Computed properties of Ba2Ga3Ge (P6/mmm)

Ba2Ga3Ge was modelled from BaSi2 (P6/mmm) by replacing Si by Ge, then replacing Ge by Ga, then replacing 25% of the Ga by Ge in an ordered pattern.

Our DFT code relaxed the cell in r2SCAN, with our DFT code's soft PAW datasets, plane waves to 500 eV, Gaussian smearing of 0.1 eV. A copy was also relaxed with the hybrid HSE06 (our DFT code) and PBEsol (our DFT code).

Computing times, on virtual CPUs of a shared AMD EPYC server
Method | k-points | One run
r2SCAN (our DFT code) | 6×4×4 | 65 s on 1 CPU
r2SCAN (GPAW) | 6×4×4 | not given
PBEsol (our DFT code) | 6×4×4 | 39 s on 1 CPU
OFR2 (VASP) | 6×4×4 | not given
r2SCAN+D3(BJ) (GPAW) | 6×4×4 | not given
HISS+SOC (our DFT code) | 6×4×4 | 3.7 min on 16 CPUs
HSE06 (our DFT code) | 6×4×4 | 55 s on 6 CPUs
One run is the wall time to compute the 12-atom cell from scratch, at fixed geometry with those k-points, plus any analysis of its bands, orbitals and charges, which differs between methods.

HSE06 tends to make a metal's bands too wide and its moments too large, so a GGA is often nearer to measurement. The density of states is a broadened average over interpolated bands, and can be 20% or more from the value at the Fermi level itself.

The crystal is hexagonal (P6/mmm). Its primitive cell in POSCAR format:
Ba2Ga3Ge
1.0
0 0 -5.1228
4.3704 -7.5698 0
-4.3704 -7.5698 0
Ge Ga Ba
2 6 4
Direct
0.5 0.8333 0.8333
0.5 0.1667 0.1667
0.5 0.8324 0.3338
0.5 0.3338 0.8324
0.5 0.3338 0.3338
0.5 0.1676 0.6662
0.5 0.6662 0.6662
0.5 0.6662 0.1676
0 0 0
0 0 0.5
0 0.5 0
0 0.5 0.5

Property | r2SCAN | HSE06 | PBEsol
Formation energy (eV/atom) | −0.634 | −0.577 | −0.554
Volume per atom (Å³) | 28.25 | 28.48 | 27.23
Bulk modulus (GPa) | n/a | n/a | 44
Density of states within 0.4 eV of E_F (states/eV per atom) | 0.42 | 0.35 | 0.51
Shear modulus (GPa) | n/a | n/a | 35
Debye temperature from elasticity (K) | n/a | n/a | 271

It has no band gap in r2SCAN, and the states at the Fermi level are mainly Ga p and Ba d. It has none in HISS+SOC or HSE06 either.

At 0 K, PBEsol finds no imaginary vibration at the zone centre. Its r2SCAN energy of mixing from BaGa2 and BaGe2 in the P6/mmm structure is −66 meV/atom.